Relaxed structures: ZrTiSnSe6

One point defect at a time was put into a sheet of ZrTiSnSe6: Se vacancy (next to 2 Ti and 1 Zr); Se vacancy (next to 2 Sn and 1 Ti); Se vacancy (next to 1 Sn and 2 Zr). The perfect cell has 27 atoms. Its lattice was held, and the atoms relaxed.

A neutral Se vacancy (next to 2 Ti and 1 Zr) in a sheet of ZrTiSnSe6, 27-atom cell, relaxed in PBEsol:
26
Lattice="11.0747 0 0 -5.5373 9.6742 0 0 0 16.2262" pbc="T T F"
Se 5.537 7.404 6.488
Se 1.874 1.373 6.555
Se 9.201 1.373 6.555
Se 3.679 4.145 6.617
Se 7.396 4.145 6.617
Se -1.787 7.388 6.558
Se 1.787 7.388 6.558
Se 5.537 1.265 6.691
Sn 0 0.021 7.963
Sn 3.647 0.006 8.082
Sn 7.427 0.006 8.082
Ti 5.537 3.399 8.135
Zr 3.693 6.349 8.121
Zr 7.382 6.349 8.121
Ti 2.159 3.146 8.375
Ti 8.916 3.146 8.375
Zr 0 6.691 8.387
Se 0 2.377 9.406
Se -1.797 5.246 9.659
Se 1.797 5.246 9.659
Se -3.724 8.552 9.658
Se 3.724 8.552 9.658
Se 3.835 2.252 9.771
Se 7.24 2.252 9.771
Se 5.537 5.341 9.767
Se 0 8.629 9.922

A neutral Se vacancy (next to 2 Sn and 1 Ti) in a sheet of ZrTiSnSe6, 27-atom cell, relaxed in PBEsol:
26
Lattice="11.0747 0 0 -5.5373 9.6742 0 0 0 16.2262" pbc="T T F"
Se -1.939 7.29 6.29
Se 1.853 7.55 6.448
Se 5.644 1.45 6.523
Se 5.525 7.602 6.555
Se 7.545 4.034 6.694
Se 3.563 4.078 6.743
Se 0.121 4.012 6.78
Se 9.435 1.195 6.866
Sn 3.576 0.056 7.807
Zr -0.071 6.429 7.853
Zr 7.338 6.305 7.989
Zr 3.724 6.373 7.976
Sn 7.319 0.085 8.105
Ti 5.517 3.23 8.315
Ti -1.875 3.363 8.382
Ti 1.85 3.506 8.542
Sn 5.385 9.554 8.643
Se -0.175 8.597 9.483
Se 3.719 2.238 9.675
Se 5.487 5.379 9.66
Se -1.822 5.455 9.703
Se -3.614 8.391 9.712
Se 0.081 2.27 9.835
Se 7.391 2.276 9.779
Se 1.772 5.517 9.753
Se 3.441 8.389 9.845

A neutral Se vacancy (next to 1 Sn and 2 Zr) in a sheet of ZrTiSnSe6, 27-atom cell, relaxed in PBEsol:
26
Lattice="11.0747 0 0 -5.5373 9.6742 0 0 0 16.2262" pbc="T T F"
Se 7.383 4.182 6.503
Se 5.526 1.223 6.584
Se 9.24 1.223 6.584
Se 1.846 1.274 6.627
Se 0.037 4.308 6.62
Se 3.654 4.308 6.62
Se -1.701 7.434 6.605
Se 5.393 7.434 6.605
Zr 7.383 6.376 7.949
Ti -1.854 3.246 8.026
Ti 5.546 3.246 8.026
Sn 0.035 0.031 8.203
Sn 3.657 0.031 8.203
Ti 1.846 3.287 8.207
Sn 7.383 0.262 8.302
Zr -0.187 6.19 8.393
Zr 3.878 6.19 8.393
Se -0.037 2.319 9.627
Se 3.729 2.319 9.627
Se 7.383 2.434 9.677
Se -3.692 8.456 9.728
Se 0.05 8.503 9.677
Se 3.641 8.503 9.677
Se -2.011 5.23 9.78
Se 5.703 5.23 9.78
Se 1.846 5.333 9.798
